Relaxed structures: MoTe2

Biaxial strain was applied to a sheet of MoTe2 in its plane. Positive strain is tensile. Only the atoms relaxed in the strained cells.

A sheet of MoTe2, +1.5% biaxial strain in its plane, relaxed in PBE:
3
Lattice="3.6081 0 0 -1.804 3.1247 0 0 0 16.6473" pbc="T T F"
Te 0 2.083 6.535
Mo 1.804 1.042 8.324
Te 0 2.083 10.112

A sheet of MoTe2, +3% biaxial strain in its plane, relaxed in PBE:
3
Lattice="3.6614 0 0 -1.8307 3.1708 0 0 0 16.6473" pbc="T T F"
Te 0 2.114 6.553
Mo 1.831 1.057 8.324
Te 0 2.114 10.094

A sheet of MoTe2, +6% biaxial strain in its plane, relaxed in PBE:
3
Lattice="3.768 0 0 -1.884 3.2632 0 0 0 16.6473" pbc="T T F"
Te 0 2.175 6.587
Mo 1.884 1.088 8.324
Te 0 2.175 10.06
